Relaxed structures: LaMg

Biaxial strain was applied to LaMg in the (110) plane. Positive strain is tensile. The atoms and the rest of the lattice relaxed, so that the only stress is the imposed one.

LaMg (Pm-3m), -1% biaxial strain in the (110) plane, relaxed in PBE (VASP):
{"group": "Cmmm", "cell": {"a": 5.552, "b": 5.633, "c": 3.926}, "sites": [["La", "2a", 0, 0, 0], ["Mg", "2c", 0, 0.5, 0.5]]}

LaMg (Pm-3m), -0.5% biaxial strain in the (110) plane, relaxed in PBE (VASP):
{"group": "Cmmm", "cell": {"a": 5.58, "b": 5.62, "c": 3.946}, "sites": [["La", "2a", 0, 0, 0], ["Mg", "2c", 0, 0.5, 0.5]]}

LaMg (Pm-3m), +0.5% biaxial strain in the (110) plane, relaxed in PBE (VASP):
{"group": "Cmmm", "cell": {"a": 5.595, "b": 5.636, "c": 3.985}, "sites": [["La", "2a", 0, 0, 0], ["Mg", "2c", 0, 0.5, 0.5]]}

LaMg (Pm-3m), +1% biaxial strain in the (110) plane, relaxed in PBE (VASP):
{"group": "Cmmm", "cell": {"a": 5.583, "b": 5.664, "c": 4.005}, "sites": [["La", "2a", 0, 0, 0], ["Mg", "2c", 0, 0.5, 0.5]]}

LaMg (Pm-3m), +1% biaxial strain in the (110) plane, other dimensions held, relaxed in PBE (VASP):
{"group": "Cmmm", "cell": {"a": 5.608, "b": 5.664, "c": 4.005}, "sites": [["La", "2a", 0, 0, 0], ["Mg", "2c", 0, 0.5, 0.5]]}
